Relaxed structures: Ni3PdSn3

In Ni3PdSn3, every Pd atom was replaced by Co, In or Au. Each began in the structure of Ni3PdSn3, and the atoms and the lattice relaxed within its symmetry.

Ni3PdSn3 (Cm), relaxed in PBEsol:
{"group": "Cm", "cell": {"a": 11.881, "b": 4.058, "c": 5.039, "beta": 110.22}, "sites": [["Ni", "2a", 0.0084, 0, 0.0266], ["Ni", "2a", 0.2207, 0, 0.3078], ["Ni", "2a", 0.2886, 0.5, 0.6533], ["Pd", "2a", 0.0636, 0.5, 0.3586], ["Sn", "2a", 0.1522, 0, 0.7429], ["Sn", "2a", 0.3304, 0.5, 0.1862], ["Sn", "2a", 0.4361, 0, 0.7245]]}

Ni3InSn3 (Cm), relaxed in PBEsol:
{"group": "Cm", "cell": {"a": 12.183, "b": 4.055, "c": 5.138, "beta": 105.48}, "sites": [["In", "2a", 0.0748, 0.5, 0.3089], ["Ni", "2a", 0.2186, 0, 0.3363], ["Ni", "2a", 0.2836, 0.5, 0.6672], ["Ni", "2a", 0.4984, 0.5, 0.9949], ["Sn", "2a", 0.1687, 0, 0.8065], ["Sn", "2a", 0.3313, 0.5, 0.1931], ["Sn", "2a", 0.4247, 0, 0.693]]}

Ni3AuSn3 (Cm), relaxed in PBEsol:
{"group": "Cm", "cell": {"a": 12.103, "b": 4.055, "c": 5.044, "beta": 108.16}, "sites": [["Au", "2a", 0.0722, 0.5, 0.3484], ["Ni", "2a", 0.0034, 0, 0.0168], ["Ni", "2a", 0.2177, 0, 0.3137], ["Ni", "2a", 0.2907, 0.5, 0.6588], ["Sn", "2a", 0.1572, 0, 0.7647], ["Sn", "2a", 0.3277, 0.5, 0.1847], ["Sn", "2a", 0.4311, 0, 0.7128]]}

Ni3InSn3 (Cm), held on the lattice of Ni3PdSn3, relaxed in PBEsol:
{"group": "Cm", "cell": {"a": 11.881, "b": 4.058, "c": 5.04, "beta": 110.23}, "sites": [["In", "2a", 0.0713, 0.5, 0.3132], ["Ni", "2a", 0.2176, 0, 0.3294], ["Ni", "2a", 0.2841, 0.5, 0.6698], ["Ni", "2a", 0.4999, 0.5, 0.998], ["Sn", "2a", 0.1661, 0, 0.795], ["Sn", "2a", 0.3333, 0.5, 0.2005], ["Sn", "2a", 0.4276, 0, 0.6942]]}
